Crystal record: PdCoB2 (Pmn21)

This crystal was derived from FeCoB2 (Pmn21; itself made from FeB by substitution) by replacing Fe by Pd.

PBEsol: plane-wave DFT (GPAW), gave the structure
PET-OMat-S: machine-learned potential, relaxed for itself

Computing times, on virtual CPUs of a shared server
Method | k-points | One run
PBEsol (GPAW) | 12×7×9 | 2.2 min on 6 CPUs
MS2 (VASP) | 12×7×9 | not given
PET-OMat-S | n/a | under 1 s on 1 CPU
One run is the wall time to compute the 8-atom cell from scratch, at fixed geometry with those k-points, plus any analysis of its bands, orbitals and charges, which differs between methods.

The density of states is a broadened average over interpolated bands, and can be 20% or more from the value at the Fermi level itself. The properties listed below are for a state with no moment on Co.

Property | Method and value
Formation energy (eV/atom) | PBEsol gives −0.229, PET-OMat-S gives −0.153
Volume per atom (Å³) | PBEsol gives 8.95, PET-OMat-S gives 9.17
Bulk modulus (GPa) | PET-OMat-S gives 237
Density of states at E_F (states/eV per atom) | PBEsol gives 0.46

It has no band gap in PBEsol.

At 0 K, PET-OMat-S finds no imaginary vibration in a supercell of 32 atoms.

data_PdCoB2
_symmetry_space_group_name_H-M 'Pmn21'
_symmetry_Int_Tables_number 31
_cell_length_a 3.023
_cell_length_b 5.958
_cell_length_c 3.974
_cell_angle_alpha 90
_cell_angle_beta 90
_cell_angle_gamma 90
loop_
_atom_site_label
_atom_site_fract_x
_atom_site_fract_y
_atom_site_fract_z
B1 0 0.757 0.8787
B2 0 0.1866 0.6153
Pd1 0 0.5928 0.3821
Co1 0 0.0676 0.1238